Relaxed structures: PbZnTe2

Biaxial strain was applied to PbZnTe2 in the (0001) plane. Positive strain is tensile. Indices refer to the conventional cell of the ordered crystal (R3m). The atoms and the rest of the lattice relaxed, so that the only stress is the imposed one.

PbZnTe2 (R3m), relaxed in LDA (SIESTA):
{"group": "R3m", "cell": {"a": 4.335, "c": 24.2}, "sites": [["Pb", "3a", 0, 0, 0.1044], ["Te", "3a", 0, 0, 0.627], ["Te", "3a", 0, 0, 0.8378], ["Zn", "3a", 0, 0, 0.9885]]}

PbZnTe2 (R3m), -2% biaxial strain in the (0001) plane, relaxed in HSE06+D3 (VASP):
{"group": "R3m", "cell": {"a": 4.263, "c": 26.185}, "sites": [["Pb", "3a", 0, 0, 0.8973], ["Te", "3a", 0, 0, 0.1679], ["Te", "3a", 0, 0, 0.3682], ["Zn", "3a", 0, 0, 0.009]]}

PbZnTe2 (R3m), -2% biaxial strain in the (0001) plane, relaxed in rVV10 (our DFT code):
{"group": "R3m", "cell": {"a": 4.328, "c": 25.896}, "sites": [["Pb", "3a", 0, 0, 0.1035], ["Te", "3a", 0, 0, 0.6286], ["Te", "3a", 0, 0, 0.8356], ["Zn", "3a", 0, 0, 0.9901]]}

PbZnTe2 (R3m), -2% biaxial strain in the (0001) plane, relaxed in r2SCAN+D3(BJ) (our DFT code):
{"group": "R3m", "cell": {"a": 4.246, "c": 25.916}, "sites": [["Pb", "3a", 0, 0, 0.1021], ["Te", "3a", 0, 0, 0.6312], ["Te", "3a", 0, 0, 0.8331], ["Zn", "3a", 0, 0, 0.9913]]}

PbZnTe2 (R3m), -2% biaxial strain in the (0001) plane, relaxed in LDA (SIESTA):
{"group": "R3m", "cell": {"a": 4.248, "c": 24.731}, "sites": [["Pb", "3a", 0, 0, 0.8964], ["Te", "3a", 0, 0, 0.1626], ["Te", "3a", 0, 0, 0.3741], ["Zn", "3a", 0, 0, 0.0093]]}

PbZnTe2 (R3m), -1% biaxial strain in the (0001) plane, relaxed in HSE06+D3 (VASP):
{"group": "R3m", "cell": {"a": 4.306, "c": 25.975}, "sites": [["Pb", "3a", 0, 0, 0.1031], ["Te", "3a", 0, 0, 0.6325], ["Te", "3a", 0, 0, 0.8322], ["Zn", "3a", 0, 0, 0.9899]]}

PbZnTe2 (R3m), -1% biaxial strain in the (0001) plane, relaxed in rVV10 (our DFT code):
{"group": "R3m", "cell": {"a": 4.372, "c": 25.67}, "sites": [["Pb", "3a", 0, 0, 0.1038], ["Te", "3a", 0, 0, 0.6291], ["Te", "3a", 0, 0, 0.8356], ["Zn", "3a", 0, 0, 0.9892]]}

PbZnTe2 (R3m), -1% biaxial strain in the (0001) plane, relaxed in r2SCAN+D3(BJ) (our DFT code):
{"group": "R3m", "cell": {"a": 4.29, "c": 25.712}, "sites": [["Pb", "3a", 0, 0, 0.1024], ["Te", "3a", 0, 0, 0.6318], ["Te", "3a", 0, 0, 0.8331], ["Zn", "3a", 0, 0, 0.9903]]}

PbZnTe2 (R3m), -1% biaxial strain in the (0001) plane, relaxed in LDA (SIESTA):
{"group": "R3m", "cell": {"a": 4.292, "c": 24.466}, "sites": [["Pb", "3a", 0, 0, 0.104], ["Te", "3a", 0, 0, 0.6264], ["Te", "3a", 0, 0, 0.8376], ["Zn", "3a", 0, 0, 0.9897]]}

PbZnTe2 (R3m), +1% biaxial strain in the (0001) plane, relaxed in HSE06+D3 (VASP):
{"group": "R3m", "cell": {"a": 4.393, "c": 25.493}, "sites": [["Pb", "3a", 0, 0, 0.1041], ["Te", "3a", 0, 0, 0.6338], ["Te", "3a", 0, 0, 0.8327], ["Zn", "3a", 0, 0, 0.9871]]}

PbZnTe2 (R3m), +1% biaxial strain in the (0001) plane, relaxed in rVV10 (our DFT code):
{"group": "R3m", "cell": {"a": 4.46, "c": 25.167}, "sites": [["Pb", "3a", 0, 0, 0.1047], ["Te", "3a", 0, 0, 0.6301], ["Te", "3a", 0, 0, 0.8361], ["Zn", "3a", 0, 0, 0.9868]]}

PbZnTe2 (R3m), +1% biaxial strain in the (0001) plane, relaxed in r2SCAN+D3(BJ) (our DFT code):
{"group": "R3m", "cell": {"a": 4.376, "c": 25.239}, "sites": [["Pb", "3a", 0, 0, 0.8967], ["Te", "3a", 0, 0, 0.1665], ["Te", "3a", 0, 0, 0.3669], ["Zn", "3a", 0, 0, 0.0122]]}

PbZnTe2 (R3m), +1% biaxial strain in the (0001) plane, relaxed in LDA (SIESTA):
{"group": "R3m", "cell": {"a": 4.378, "c": 23.901}, "sites": [["Pb", "3a", 0, 0, 0.8951], ["Te", "3a", 0, 0, 0.1618], ["Te", "3a", 0, 0, 0.3723], ["Zn", "3a", 0, 0, 0.0131]]}

PbZnTe2 (R3m), +2% biaxial strain in the (0001) plane, relaxed in HSE06+D3 (VASP):
{"group": "R3m", "cell": {"a": 4.437, "c": 25.141}, "sites": [["Pb", "3a", 0, 0, 0.8952], ["Te", "3a", 0, 0, 0.1665], ["Te", "3a", 0, 0, 0.3656], ["Zn", "3a", 0, 0, 0.015]]}

PbZnTe2 (R3m), +2% biaxial strain in the (0001) plane, relaxed in rVV10 (our DFT code):
{"group": "R3m", "cell": {"a": 4.504, "c": 24.872}, "sites": [["Pb", "3a", 0, 0, 0.1052], ["Te", "3a", 0, 0, 0.6308], ["Te", "3a", 0, 0, 0.8365], ["Zn", "3a", 0, 0, 0.9853]]}

PbZnTe2 (R3m), +2% biaxial strain in the (0001) plane, relaxed in r2SCAN+D3(BJ) (our DFT code):
{"group": "R3m", "cell": {"a": 4.42, "c": 24.934}, "sites": [["Pb", "3a", 0, 0, 0.1039], ["Te", "3a", 0, 0, 0.6339], ["Te", "3a", 0, 0, 0.8342], ["Zn", "3a", 0, 0, 0.9857]]}

PbZnTe2 (R3m), +2% biaxial strain in the (0001) plane, relaxed in LDA (SIESTA):
{"group": "R3m", "cell": {"a": 4.422, "c": 23.525}, "sites": [["Pb", "3a", 0, 0, 0.8946], ["Te", "3a", 0, 0, 0.1611], ["Te", "3a", 0, 0, 0.3712], ["Zn", "3a", 0, 0, 0.0154]]}

PbZnTe2 (R3m), +2% biaxial strain in the (0001) plane, other dimensions held, relaxed in HSE06+D3 (VASP):
{"group": "R3m", "cell": {"a": 4.437, "c": 25.745}, "sites": [["Pb", "3a", 0, 0, 0.8955], ["Te", "3a", 0, 0, 0.168], ["Te", "3a", 0, 0, 0.3646], ["Zn", "3a", 0, 0, 0.0142]]}

PbZnTe2 (R3m), +2% biaxial strain in the (0001) plane, other dimensions held, relaxed in rVV10 (our DFT code):
{"group": "R3m", "cell": {"a": 4.504, "c": 25.43}, "sites": [["Pb", "3a", 0, 0, 0.1049], ["Te", "3a", 0, 0, 0.6314], ["Te", "3a", 0, 0, 0.8351], ["Zn", "3a", 0, 0, 0.9863]]}

PbZnTe2 (R3m), +2% biaxial strain in the (0001) plane, other dimensions held, relaxed in r2SCAN+D3(BJ) (our DFT code):
{"group": "R3m", "cell": {"a": 4.42, "c": 25.489}, "sites": [["Pb", "3a", 0, 0, 0.1035], ["Te", "3a", 0, 0, 0.6346], ["Te", "3a", 0, 0, 0.8326], ["Zn", "3a", 0, 0, 0.9871]]}

PbZnTe2 (R3m), +2% biaxial strain in the (0001) plane, other dimensions held, relaxed in LDA (SIESTA):
{"group": "R3m", "cell": {"a": 4.422, "c": 24.206}, "sites": [["Pb", "3a", 0, 0, 0.8951], ["Te", "3a", 0, 0, 0.163], ["Te", "3a", 0, 0, 0.3708], ["Zn", "3a", 0, 0, 0.0133]]}
